Relaxed structures: PtAl

In PtAl, one Pt atom in 16 was replaced by Cu or Ag. All runs used one cell of 32 atoms, in which the atoms and the lattice relaxed.

Cu substituting for Pt in PtAl (P213), 1 in 16, relaxed in r2SCAN:
{"group": "R3", "cell": {"a": 13.78, "c": 8.44}, "sites": [["Al", "3a", 0, 0, 0.5955], ["Al", "9b", 0.0005, 0.5002, 0.5931], ["Al", "9b", 0.0195, 0.384, 0.1363], ["Al", "9b", 0.0212, 0.8846, 0.1383], ["Al", "9b", 0.0314, 0.8129, 0.4689], ["Al", "9b", 0.1862, 0.7185, 0.4654], ["Cu", "3a", 0, 0, 0.9025], ["Pt", "9b", 0.0511, 0.1957, 0.7017], ["Pt", "9b", 0.0512, 0.6975, 0.6969], ["Pt", "9b", 0.1358, 0.0201, 0.3661], ["Pt", "9b", 0.1528, 0.4537, 0.696], ["Pt", "9b", 0.1653, 0.3334, 0.2378]]}

Cu substituting for Pt in PtAl (P213), 1 in 16, relaxed in PBEsol:
{"group": "R3", "cell": {"a": 13.754, "c": 8.42}, "sites": [["Al", "3a", 0, 0, 0.5958], ["Al", "9b", 0.0004, 0.5001, 0.5932], ["Al", "9b", 0.0195, 0.3841, 0.1363], ["Al", "9b", 0.0212, 0.8846, 0.138], ["Al", "9b", 0.0314, 0.8129, 0.4689], ["Al", "9b", 0.1863, 0.7183, 0.4656], ["Cu", "3a", 0, 0, 0.9025], ["Pt", "9b", 0.0509, 0.196, 0.7018], ["Pt", "9b", 0.0511, 0.6978, 0.6972], ["Pt", "9b", 0.1355, 0.0196, 0.3663], ["Pt", "9b", 0.1528, 0.4537, 0.6962], ["Pt", "9b", 0.1654, 0.3334, 0.2371]]}

Cu substituting for Pt in PtAl (P213), 1 in 16, relaxed in r2SCAN+SOC:
{"group": "R3", "cell": {"a": 13.766, "c": 8.434}, "sites": [["Al", "3a", 0, 0, 0.5957], ["Al", "9b", 0.0006, 0.5002, 0.5933], ["Al", "9b", 0.0194, 0.384, 0.1363], ["Al", "9b", 0.0212, 0.8845, 0.1383], ["Al", "9b", 0.0314, 0.813, 0.4689], ["Al", "9b", 0.1861, 0.7184, 0.4653], ["Cu", "3a", 0, 0, 0.9026], ["Pt", "9b", 0.051, 0.1958, 0.7018], ["Pt", "9b", 0.0512, 0.6977, 0.697], ["Pt", "9b", 0.1357, 0.0199, 0.3662], ["Pt", "9b", 0.153, 0.4538, 0.696], ["Pt", "9b", 0.1653, 0.3334, 0.2375]]}

Cu substituting for Pt in PtAl (P213), 1 in 16, relaxed in HSE06:
{"group": "R3", "cell": {"a": 13.767, "c": 8.43}, "sites": [["Al", "3a", 0, 0, 0.595], ["Al", "9b", 0.0008, 0.5003, 0.5927], ["Al", "9b", 0.0196, 0.3841, 0.1365], ["Al", "9b", 0.0215, 0.8841, 0.1394], ["Al", "9b", 0.0312, 0.8128, 0.4691], ["Al", "9b", 0.1863, 0.7186, 0.465], ["Cu", "3a", 0, 0, 0.9013], ["Pt", "9b", 0.0504, 0.6982, 0.6973], ["Pt", "9b", 0.0505, 0.1965, 0.7022], ["Pt", "9b", 0.1353, 0.0187, 0.3668], ["Pt", "9b", 0.1544, 0.4545, 0.6967], ["Pt", "9b", 0.1653, 0.3335, 0.2356]]}

Ag substituting for Pt in PtAl (P213), 1 in 16, relaxed in r2SCAN:
{"group": "R3", "cell": {"a": 13.813, "c": 8.485}, "sites": [["Ag", "3a", 0, 0, 0.9048], ["Al", "3a", 0, 0, 0.59], ["Al", "9b", 0.002, 0.5007, 0.5929], ["Al", "9b", 0.019, 0.3837, 0.1362], ["Al", "9b", 0.0211, 0.882, 0.1435], ["Al", "9b", 0.031, 0.8128, 0.469], ["Al", "9b", 0.1846, 0.7206, 0.4637], ["Pt", "9b", 0.0513, 0.6974, 0.6965], ["Pt", "9b", 0.0519, 0.1968, 0.6992], ["Pt", "9b", 0.1368, 0.0206, 0.3658], ["Pt", "9b", 0.1513, 0.4519, 0.6972], ["Pt", "9b", 0.165, 0.3334, 0.2376]]}

Ag substituting for Pt in PtAl (P213), 1 in 16, relaxed in PBEsol:
{"group": "R3", "cell": {"a": 13.785, "c": 8.463}, "sites": [["Ag", "3a", 0, 0, 0.9042], ["Al", "3a", 0, 0, 0.5903], ["Al", "9b", 0.0018, 0.5006, 0.593], ["Al", "9b", 0.019, 0.3838, 0.1362], ["Al", "9b", 0.0211, 0.8822, 0.1428], ["Al", "9b", 0.0311, 0.8128, 0.4689], ["Al", "9b", 0.1848, 0.7203, 0.4641], ["Pt", "9b", 0.0511, 0.6977, 0.6968], ["Pt", "9b", 0.0517, 0.197, 0.6994], ["Pt", "9b", 0.1365, 0.0201, 0.366], ["Pt", "9b", 0.1514, 0.4519, 0.6975], ["Pt", "9b", 0.1651, 0.3335, 0.237]]}

Ag substituting for Pt in PtAl (P213), 1 in 16, relaxed in r2SCAN+SOC:
{"group": "R3", "cell": {"a": 13.8, "c": 8.478}, "sites": [["Ag", "3a", 0, 0, 0.9048], ["Al", "3a", 0, 0, 0.5903], ["Al", "9b", 0.002, 0.5007, 0.5931], ["Al", "9b", 0.019, 0.3837, 0.1362], ["Al", "9b", 0.0211, 0.8819, 0.1434], ["Al", "9b", 0.0311, 0.8129, 0.4689], ["Al", "9b", 0.1846, 0.7205, 0.4637], ["Pt", "9b", 0.0512, 0.6975, 0.6965], ["Pt", "9b", 0.0518, 0.1969, 0.6993], ["Pt", "9b", 0.1367, 0.0204, 0.3658], ["Pt", "9b", 0.1515, 0.4519, 0.6973], ["Pt", "9b", 0.165, 0.3335, 0.2373]]}

Ag substituting for Pt in PtAl (P213), 1 in 16, relaxed in HSE06:
{"group": "R3", "cell": {"a": 13.799, "c": 8.471}, "sites": [["Ag", "3a", 0, 0, 0.903], ["Al", "3a", 0, 0, 0.5897], ["Al", "9b", 0.0021, 0.5007, 0.5926], ["Al", "9b", 0.0193, 0.3839, 0.1363], ["Al", "9b", 0.0213, 0.8818, 0.1437], ["Al", "9b", 0.0308, 0.8127, 0.4693], ["Al", "9b", 0.1848, 0.7207, 0.4638], ["Pt", "9b", 0.0505, 0.6981, 0.6972], ["Pt", "9b", 0.0512, 0.1976, 0.6998], ["Pt", "9b", 0.1361, 0.0192, 0.3663], ["Pt", "9b", 0.1527, 0.4524, 0.698], ["Pt", "9b", 0.1651, 0.3335, 0.2355]]}
